Relaxed structures from a DFT study of Fe on Ga's site in GaN (P63mc)

They can include metastable forms, forms that only their symmetry keeps from distorting, and reference structures, such as a clean host or a free molecule. Many lattices were held, and may come from another functional.

A supercell with the defect (1 Fe, 35 Ga and 36 N atoms, charge +1, net moment 4 μB), relaxed in r2SCAN:
72
Lattice="9.567 0 0 4.7835 8.2853 0 0 0 10.3854" pbc="T T T"
Ga 3.198 1.855 0.011
Ga 6.371 1.855 0.011
Ga 4.784 4.603 0.004
Ga 7.958 4.604 0.011
Ga 11.178 4.603 0.011
Ga 6.371 7.351 0.011
Ga 9.568 7.365 0.008
Ga 12.764 7.351 0.011
N 9.568 1.842 1.929
N 3.19 1.842 1.956
N 6.378 1.843 1.955
N 4.784 4.603 1.956
N 7.972 4.603 1.956
N 11.163 4.603 1.955
N 6.378 7.365 1.955
N 9.568 7.365 1.958
N 12.757 7.365 1.955
Ga 1.605 0.916 2.599
Ga 4.784 0.918 2.603
Ga 7.964 0.915 2.599
Ga 3.192 3.684 2.604
Ga 6.377 3.684 2.604
Ga 9.567 3.694 2.599
Ga 4.784 6.442 2.603
Ga 7.976 6.446 2.603
Ga 11.159 6.446 2.603
N 1.596 0.921 4.549
N 7.973 0.921 4.549
N 9.568 3.683 4.549
N 4.784 0.921 4.554
N 3.19 3.683 4.555
N 6.378 3.683 4.554
N 4.784 6.444 4.554
N 7.973 6.444 4.554
N 11.162 6.445 4.554
Ga 3.191 1.843 5.19
Ga 6.377 1.843 5.19
Ga 9.568 1.841 5.18
Ga 4.784 4.603 5.193
Ga 7.971 4.604 5.19
Ga 11.164 4.604 5.19
Ga 6.378 7.363 5.19
Ga 9.568 7.365 5.193
Ga 12.757 7.363 5.19
N 9.568 1.841 7.14
N 4.784 4.603 7.149
N 3.19 1.842 7.151
N 6.379 1.842 7.151
N 7.973 4.603 7.151
N 11.162 4.603 7.151
N 6.378 7.365 7.151
N 9.568 7.365 7.15
N 12.757 7.365 7.15
Ga 1.595 0.921 7.766
Ga 4.784 0.919 7.782
Ga 7.974 0.921 7.766
Ga 3.191 3.684 7.783
Ga 6.377 3.684 7.783
Ga 9.568 3.682 7.766
Ga 4.784 6.442 7.783
Ga 7.975 6.446 7.782
Ga 11.16 6.445 7.782
N 1.578 0.931 9.742
N 4.784 0.919 9.744
N 7.991 0.931 9.742
N 3.19 3.683 9.742
N 6.379 3.683 9.742
N 9.568 3.663 9.742
N 4.784 6.444 9.742
N 7.975 6.446 9.744
N 11.16 6.445 9.744
Fe 9.568 1.841 10.379

A supercell with the defect (1 Fe, 95 Ga and 96 N atoms, charge +1, net moment 4 μB), relaxed in r2SCAN:
192
Lattice="12.756 0 0 6.378 11.047 0 0 0 15.5782" pbc="T T T"
Ga 3.192 1.848 0.015
Ga 6.379 1.846 0.003
Ga 9.566 1.866 0.004
Ga 4.782 4.602 0.003
Ga 7.965 4.608 0.001
Ga 11.144 4.621 0.009
Ga 14.356 4.604 0.014
Ga 6.378 7.355 0.002
Ga 9.565 7.364 0.002
Ga 12.755 7.369 0.004
Ga 15.949 7.363 0.003
Ga 7.978 10.1 0.01
Ga 11.165 10.123 0.004
Ga 14.355 10.128 0.004
Ga 17.559 10.112 0.004
N 12.777 1.853 1.929
N 3.192 1.84 1.959
N 6.381 1.841 1.954
N 9.576 1.844 1.951
N 4.781 4.601 1.956
N 7.972 4.602 1.955
N 11.161 4.607 1.957
N 14.352 4.606 1.958
N 6.377 7.363 1.955
N 9.567 7.364 1.956
N 12.757 7.367 1.957
N 15.947 7.367 1.954
N 7.976 10.123 1.958
N 11.164 10.126 1.957
N 14.355 10.128 1.955
N 17.547 10.131 1.951
Ga 1.606 0.911 2.604
Ga 4.79 0.916 2.602
Ga 7.975 0.92 2.599
Ga 11.16 0.919 2.596
Ga 3.19 3.683 2.606
Ga 6.378 3.683 2.601
Ga 9.565 3.687 2.603
Ga 12.755 3.697 2.603
Ga 4.784 6.443 2.601
Ga 7.973 6.444 2.601
Ga 11.162 6.45 2.603
Ga 14.351 6.451 2.602
Ga 6.382 9.2 2.603
Ga 9.573 9.202 2.604
Ga 12.759 9.207 2.601
Ga 15.946 9.207 2.599
N 11.169 0.925 4.544
N 1.598 0.921 4.553
N 4.787 0.922 4.554
N 7.978 0.923 4.551
N 3.19 3.683 4.555
N 6.379 3.683 4.553
N 9.569 3.685 4.553
N 12.758 3.685 4.552
N 4.785 6.444 4.553
N 7.975 6.445 4.553
N 11.164 6.447 4.555
N 14.353 6.447 4.553
N 6.381 9.206 4.553
N 9.571 9.207 4.555
N 12.76 9.208 4.554
N 15.95 9.209 4.551
Ga 3.194 1.842 5.198
Ga 6.382 1.843 5.196
Ga 9.57 1.845 5.194
Ga 12.762 1.845 5.196
Ga 4.786 4.604 5.197
Ga 7.973 4.605 5.196
Ga 11.162 4.607 5.196
Ga 14.354 4.607 5.197
Ga 6.38 7.364 5.196
Ga 9.569 7.365 5.197
Ga 12.759 7.367 5.197
Ga 15.948 7.367 5.196
Ga 7.976 10.125 5.197
Ga 11.165 10.127 5.197
Ga 14.354 10.129 5.195
Ga 17.545 10.127 5.194
N 9.568 1.841 7.148
N 12.756 1.841 7.149
N 7.971 4.602 7.15
N 11.161 4.603 7.15
N 14.351 10.127 7.149
N 17.54 10.127 7.148
N 3.189 1.84 7.151
N 6.378 1.84 7.15
N 4.782 4.602 7.152
N 14.35 4.603 7.151
N 6.377 7.364 7.15
N 9.566 7.364 7.151
N 12.756 7.365 7.151
N 15.944 7.365 7.15
N 7.972 10.125 7.15
N 11.162 10.126 7.151
Ga 1.595 0.919 7.788
Ga 4.784 0.92 7.791
Ga 7.972 0.92 7.788
Ga 11.161 0.92 7.787
Ga 3.188 3.682 7.791
Ga 6.377 3.682 7.79
Ga 9.566 3.683 7.787
Ga 12.755 3.684 7.788
Ga 4.782 6.443 7.79
Ga 7.972 6.444 7.789
Ga 11.161 6.445 7.789
Ga 14.35 6.445 7.79
Ga 6.378 9.204 7.788
Ga 9.568 9.205 7.79
Ga 12.756 9.206 7.789
Ga 15.944 9.206 7.788
N 1.594 0.919 9.746
N 4.782 0.921 9.749
N 7.971 0.921 9.746
N 11.16 0.92 9.746
N 6.376 3.682 9.747
N 9.565 3.684 9.745
N 12.754 3.684 9.746
N 4.782 6.443 9.747
N 7.972 6.444 9.746
N 11.161 6.445 9.747
N 14.35 6.444 9.749
N 6.378 9.204 9.745
N 9.567 9.206 9.747
N 12.756 9.207 9.747
N 15.945 9.205 9.746
N 3.186 3.681 9.751
Ga 3.187 1.84 10.383
Ga 6.377 1.842 10.383
Ga 9.564 1.844 10.377
Ga 12.757 1.843 10.371
Ga 4.782 4.602 10.383
Ga 7.97 4.604 10.381
Ga 11.159 4.605 10.38
Ga 14.348 4.603 10.383
Ga 6.377 7.362 10.382
Ga 9.566 7.364 10.383
Ga 12.755 7.366 10.383
Ga 15.944 7.364 10.383
Ga 7.972 10.123 10.38
Ga 11.162 10.126 10.383
Ga 14.35 10.127 10.382
Ga 17.54 10.124 10.377
N 3.181 1.836 12.35
N 6.373 1.839 12.344
N 9.563 1.842 12.34
N 12.754 1.84 12.334
N 4.776 4.598 12.343
N 7.966 4.601 12.341
N 11.156 4.603 12.342
N 14.342 4.599 12.349
N 6.373 7.36 12.341
N 9.563 7.363 12.341
N 12.753 7.364 12.343
N 15.94 7.362 12.344
N 7.969 10.121 12.342
N 11.159 10.124 12.343
N 14.349 10.126 12.342
N 17.539 10.122 12.34
Ga 11.158 0.919 12.943
Ga 1.585 0.911 12.966
Ga 4.78 0.916 12.978
Ga 7.969 0.918 12.974
Ga 3.184 3.68 12.98
Ga 6.373 3.681 12.978
Ga 9.56 3.686 12.974
Ga 12.744 3.68 12.968
Ga 4.779 6.44 12.978
Ga 7.969 6.442 12.978
Ga 11.158 6.446 12.978
Ga 14.344 6.444 12.978
Ga 6.377 9.197 12.974
Ga 9.567 9.202 12.978
Ga 12.754 9.205 12.978
Ga 15.941 9.204 12.974
N 1.567 0.906 14.945
N 4.777 0.919 14.939
N 7.986 0.923 14.935
N 11.194 0.937 14.92
N 3.179 3.677 14.939
N 6.374 3.681 14.937
N 9.565 3.69 14.934
N 12.732 3.667 14.945
N 4.781 6.441 14.937
N 7.972 6.444 14.936
N 11.162 6.45 14.936
N 14.346 6.44 14.939
N 6.383 9.2 14.934
N 9.572 9.204 14.937
N 12.763 9.21 14.937
N 15.954 9.215 14.936
Fe 12.756 1.84 15.569

A supercell with the defect (1 Fe, 35 Ga and 36 N atoms, charge +1, net moment 4 μB), relaxed in HSE06 with r2SCAN's correction to the forces for the k-mesh:
72
Lattice="9.5511 0 0 4.7755 8.2715 0 0 0 10.3603" pbc="T T T"
Ga 3.197 1.859 0.011
Ga 6.357 1.86 0.018
Ga 4.78 4.599 0.005
Ga 7.949 4.6 0.011
Ga 11.163 4.6 0.01
Ga 6.363 7.341 0.01
Ga 12.744 7.331 0.017
Ga 9.553 7.354 0.009
N 9.538 1.833 1.934
N 3.178 1.837 1.951
N 6.361 1.837 1.955
N 4.773 4.593 1.952
N 7.955 4.593 1.952
N 11.14 4.591 1.951
N 6.363 7.349 1.951
N 9.548 7.35 1.954
N 12.731 7.347 1.955
Ga 1.597 0.911 2.593
Ga 4.771 0.913 2.597
Ga 7.944 0.909 2.597
Ga 3.183 3.676 2.597
Ga 6.362 3.676 2.599
Ga 9.547 3.685 2.593
Ga 4.773 6.428 2.598
Ga 7.959 6.433 2.596
Ga 11.136 6.431 2.597
N 1.594 0.921 4.539
N 4.777 0.921 4.545
N 7.959 0.92 4.543
N 3.187 3.679 4.543
N 6.37 3.678 4.546
N 9.553 3.678 4.54
N 4.778 6.435 4.545
N 7.962 6.435 4.544
N 11.145 6.435 4.545
Ga 3.187 1.843 5.175
Ga 6.367 1.841 5.178
Ga 9.552 1.84 5.166
Ga 4.778 4.597 5.18
Ga 7.96 4.598 5.177
Ga 11.148 4.598 5.176
Ga 6.369 7.352 5.176
Ga 9.553 7.354 5.179
Ga 12.737 7.351 5.177
N 3.184 1.837 7.132
N 6.366 1.836 7.137
N 9.55 1.836 7.126
N 4.775 4.593 7.134
N 7.958 4.593 7.135
N 11.143 4.593 7.133
N 6.366 7.35 7.134
N 12.734 7.349 7.136
N 9.55 7.35 7.134
Ga 1.593 0.917 7.74
Ga 7.959 0.916 7.741
Ga 9.552 3.677 7.745
Ga 4.774 0.915 7.76
Ga 3.185 3.676 7.762
Ga 6.365 3.676 7.764
Ga 4.775 6.43 7.763
Ga 7.96 6.433 7.762
Ga 11.14 6.432 7.761
N 1.583 0.929 9.712
N 4.779 0.919 9.72
N 7.967 0.92 9.722
N 3.188 3.68 9.72
N 6.372 3.679 9.721
N 9.557 3.666 9.716
N 4.779 6.436 9.72
N 7.963 6.438 9.721
N 11.144 6.438 9.721
Fe 9.559 1.846 10.359

A supercell with the defect (1 Fe, 35 Ga and 36 N atoms, charge +1, net moment 4 μB), relaxed in PBEsol with r2SCAN's correction to the forces for the k-mesh:
72
Lattice="9.5416 0 0 4.7708 8.2633 0 0 0 10.3637" pbc="T T T"
Ga 3.19 1.846 0.017
Ga 4.764 4.588 0.005
Ga 7.921 4.595 0.017
Ga 11.147 4.59 0.018
Ga 6.352 7.321 0.017
Ga 9.544 7.347 0.009
N 6.368 1.837 1.943
N 9.576 1.853 1.902
N 12.727 7.349 1.943
N 3.19 1.837 1.956
N 4.77 4.59 1.952
N 7.951 4.59 1.955
N 11.137 4.595 1.956
N 6.362 7.343 1.954
N 9.543 7.344 1.954
Ga 1.616 0.912 2.597
Ga 4.779 0.915 2.596
Ga 7.949 0.918 2.574
Ga 3.185 3.673 2.604
Ga 6.358 3.673 2.598
Ga 9.548 3.696 2.598
Ga 4.771 6.425 2.597
Ga 7.956 6.429 2.602
Ga 11.134 6.434 2.596
N 1.597 0.92 4.54
N 4.776 0.921 4.544
N 7.963 0.925 4.523
N 6.364 3.677 4.544
N 9.546 3.677 4.541
N 4.776 6.43 4.544
N 7.956 6.43 4.549
N 11.138 6.43 4.544
N 3.182 3.675 4.551
Ga 3.186 1.838 5.186
Ga 6.365 1.841 5.174
Ga 9.548 1.84 5.169
Ga 4.773 4.593 5.183
Ga 7.951 4.594 5.182
Ga 11.136 4.595 5.186
Ga 6.363 7.346 5.182
Ga 9.546 7.349 5.184
Ga 12.728 7.348 5.173
N 3.168 1.828 7.145
N 6.352 1.834 7.128
N 9.533 1.83 7.123
N 4.761 4.586 7.134
N 7.945 4.586 7.14
N 11.118 4.583 7.146
N 6.354 7.341 7.14
N 9.536 7.341 7.135
N 12.715 7.339 7.128
Ga 7.939 0.913 7.743
Ga 1.574 0.913 7.759
Ga 4.765 0.913 7.768
Ga 3.174 3.668 7.771
Ga 6.35 3.669 7.766
Ga 9.528 3.659 7.754
Ga 4.763 6.42 7.766
Ga 7.949 6.425 7.768
Ga 11.123 6.425 7.767
N 4.771 0.917 9.724
N 7.985 0.944 9.702
N 9.526 3.636 9.75
N 3.175 3.669 9.724
N 6.356 3.675 9.72
N 4.771 6.425 9.72
N 7.956 6.428 9.724
N 11.131 6.426 9.723
N 1.557 0.926 9.751
Ga 6.36 1.848 10.362
Fe 9.546 1.841 10.36
Ga 12.733 7.342 10.362
